Relaxed structures: CSiO4

One point defect at a time was put into CSiO4: O vacancy (site 2 of 4); O vacancy (site 3 of 4). The perfect cell has 24 atoms. Its lattice was held, and the atoms relaxed.

CSiO4 (P21), relaxed in r2SCAN (VASP):
{"group": "P2_1", "cell": {"a": 4.464, "b": 4.295, "c": 6.158, "beta": 90.37}, "sites": [["C", "2a", 0.4371, 0.6808, 0.8933], ["O", "2a", 0.0269, 0.6853, 0.4112], ["O", "2a", 0.1377, 0.7276, 0.8588], ["O", "2a", 0.409, 0.2471, 0.2932], ["O", "2a", 0.4637, 0.3369, 0.9243], ["Si", "2a", 0.061, 0.3224, 0.3523]]}

A neutral O vacancy (site 2 of 4) in CSiO4 (P21), 24-atom cell, relaxed in r2SCAN (VASP):
23
Lattice="-4.4641 4.2954 -0.0145 4.4641 4.2954 0.0145 -0.0202 -4.2954 -6.1577" pbc="T T T"
O -0.225 -3.622 -5.711
O -0.067 0.643 -5.638
C -0.325 -0.827 -5.542
C -0.272 3.534 -5.462
O -1.649 -0.883 -5.252
O -1.596 3.222 -5.314
O 0.43 -1.263 -4.458
O 0.417 3.374 -4.252
Si -2.478 2.839 -4.013
Si 1.993 3.047 -3.895
O 2.131 1.463 -3.649
O -2.087 1.353 -3.517
O -2.134 3.548 -2.608
O 2.581 3.549 -2.443
Si 2.427 0.803 -2.207
Si -1.722 0.818 -2.002
O -0.533 5.422 -1.683
O 1.227 1.101 -1.194
O 1.6 5.441 -0.902
C -0.055 1.305 -0.799
O -0.062 2.806 -0.578
C 0.288 5.655 -0.609
O 0.284 7.129 -0.364

A neutral O vacancy (site 2 of 4) in CSiO4 (P21), 24-atom cell, relaxed in PBEsol (VASP):
23
Lattice="-4.4778 4.2687 -0.0088 4.4778 4.2687 0.0088 -0.0123 -4.2687 -6.2107" pbc="T T T"
O -0.213 -3.588 -5.765
O -0.057 0.642 -5.686
C -0.311 -0.813 -5.583
C -0.26 3.519 -5.508
O -1.587 3.202 -5.356
O -1.64 -0.884 -5.302
O 0.439 -1.247 -4.494
O 0.427 3.362 -4.298
Si -2.474 2.822 -4.046
Si 2.014 3.046 -3.932
O 2.144 1.443 -3.697
O -2.115 1.31 -3.559
O -2.108 3.503 -2.618
O 2.6 3.507 -2.452
Si 2.431 0.807 -2.232
Si -1.73 0.823 -2.01
O -0.545 5.391 -1.68
O 1.194 1.074 -1.245
O 1.591 5.403 -0.915
C -0.061 1.315 -0.796
O -0.043 2.791 -0.57
C 0.282 5.626 -0.611
O 0.285 7.089 -0.36

A neutral O vacancy (site 3 of 4) in CSiO4 (P21), 24-atom cell, relaxed in r2SCAN (VASP):
23
Lattice="-4.4641 4.2954 -0.0145 4.4641 4.2954 0.0145 -0.0202 -4.2954 -6.1577" pbc="T T T"
O -0.109 -3.631 -5.685
O -0.213 0.68 -5.7
C -0.259 -0.787 -5.48
C -0.335 3.489 -5.53
O -1.601 -1.04 -5.346
O 2.806 -0.924 -5.248
O 0.396 3.147 -4.424
O 0.383 -0.986 -4.286
Si 1.956 2.913 -4.033
Si -2.493 3.184 -3.855
O 2.128 1.371 -3.644
O -2.337 1.642 -3.447
O 2.306 3.599 -2.621
Si -1.985 4.865 -2.286
Si -1.983 0.809 -2.134
O -0.433 1.12 -1.762
O -0.429 5.219 -1.835
O 1.637 1.058 -0.948
O 1.576 5.48 -0.832
C 0.218 5.615 -0.677
C 0.33 1.333 -0.649
O 0.011 7.093 -0.542
O 0.304 2.818 -0.4

A neutral O vacancy (site 3 of 4) in CSiO4 (P21), 24-atom cell, relaxed in PBEsol (VASP):
23
Lattice="-4.4778 4.2687 -0.0088 4.4778 4.2687 0.0088 -0.0123 -4.2687 -6.2107" pbc="T T T"
O -0.195 0.68 -5.751
O -0.11 -3.603 -5.743
C -0.326 3.475 -5.577
C -0.248 -0.776 -5.527
O -1.594 -1.031 -5.389
O 2.827 -0.926 -5.3
O 0.407 3.135 -4.467
O 0.391 -0.984 -4.332
Si 1.975 2.896 -4.073
Si -2.489 3.171 -3.891
O 2.137 1.334 -3.688
O -2.343 1.611 -3.49
O 2.322 3.548 -2.632
Si -1.994 4.83 -2.288
Si -1.992 0.803 -2.149
O -0.435 1.122 -1.775
O -0.431 5.191 -1.837
O 1.636 1.054 -0.952
O 1.58 5.454 -0.845
C 0.325 1.335 -0.655
C 0.218 5.59 -0.681
O 0.013 7.055 -0.539
O 0.302 2.804 -0.4
